Relaxed structures: UOF4

One point defect at a time was put into UOF4: O vacancy; F vacancy (site 3 of 3). The perfect cell has 36 atoms. In each cell the atoms and the lattice relaxed.

UOF4 (R3m), relaxed in LDA+U:
{"group": "R3m", "cell": {"a": 13.137, "c": 5.483}, "sites": [["F", "9b", 0.1438, 0.0719, 0.2175], ["F", "9b", 0.1586, 0.0793, 0.7107], ["F", "18c", 0.0454, 0.2869, 0.9213], ["O", "9b", 0.0615, 0.5308, 0.1232], ["U", "9b", 0.1958, 0.3917, 0.6595]]}

A neutral O vacancy in UOF4 (R3m), 36-atom cell, spin-polarized, relaxed in PBEsol:
35
Lattice="-6.5305 3.7704 -4.2806 0.1445 7.456 3.9485 6.3848 3.8531 -3.9485" pbc="T T T"
F 2.853 5.892 -5.953
O -2.751 6.072 -5.499
O -0.104 10.656 -5.499
U -3.811 5.334 -4.287
U 0.004 11.943 -4.287
U 3.015 5.799 -3.952
F 4.745 4.8 -3.844
F 0.778 5.534 -3.81
F 2.125 7.869 -3.81
F -1.229 8.249 -3.575
O -3.739 9.698 -3.389
F -1.84 4.968 -3.052
F 1.307 10.418 -3.052
O 0.036 2.838 -3.042
O 4.09 9.859 -3.042
F -4.925 4.537 -2.891
F 0.138 13.306 -2.891
F -3.45 7.011 -2.827
F -1.268 10.791 -2.827
F 2.325 4.654 -2.186
F 3.661 6.969 -2.186
U -2.568 9.022 -2.242
U -0.007 4.271 -2.012
U 2.827 9.179 -2.012
F -0.018 5.882 -0.913
F -1.356 8.322 -0.88
F 1.426 8.384 -0.913
F -1.648 3.46 -0.772
F -4.189 8.419 -0.771
F -2.857 10.727 -0.771
F 2.709 11.006 -0.772
F 1.127 3.181 -0.415
F 4.338 8.743 -0.415
F 0.197 5.766 2.517
F 1.634 8.256 2.517
